Computed properties of Li2CuSnO4 (P-3m1)

Li2CuSnO4 was modelled from Li2CdSnO4 (P-3m1; itself made from NaCoO2 by substitution) by replacing Cd by Ca, then replacing Ca by Cu.

Method
PBE+D3(BJ): plane-wave DFT (VASP), gave the structure

Computing times, on virtual CPUs of a shared server
Method | k-points | One run
PBE+D3(BJ) (VASP) | 13×13×3 | 3.5 min on 2 CPUs
One run is the wall time to compute the 8-atom cell from scratch, at fixed geometry with those k-points, plus any analysis of its bands, orbitals and charges, which differs between methods.

A machine-learned potential finds that this structure, once disturbed, distorts and gains at least 93 meV per atom. The density of states is a broadened average over interpolated bands, and can be 20% or more from the value at the Fermi level itself. PBE+D3(BJ) often misses the gap of magnetic compounds like this one. Bulk Li2CuSnO4 was computed with parallel spins. At its relaxed geometry under PBE+D3(BJ), one antiparallel start ends about 50 meV per magnetic atom higher, and no other order was tried.

Properties
Method | Formation energy (eV/atom) | Spin moment per atom (μB) | Volume per atom (Å³) | Density of states at E_F (states/eV per atom)
PBE+D3(BJ) | −1.347 | 0.15 | 11.49 | 0.51

It has no band gap in PBE+D3(BJ), and the states at the Fermi level are mainly Cu d and O p. Local-orbital PBEsol in the program SIESTA disagrees on the density of states at E_F, giving 1.02 states/eV per atom.

Structure
{"space_group": "P-3m1 (No. 164)", "abc_angstrom": [3.144, 3.144, 10.732], "angles": [90, 90, 120], "sites": [["Li", "2d", 0.6667, 0.3333, 0.1733], ["O", "2d", 0.3333, 0.6667, 0.3981], ["O", "2d", 0.3333, 0.6667, 0.1068], ["Cu", "1a", 0, 0, 0], ["Sn", "1b", 0, 0, 0.5]]}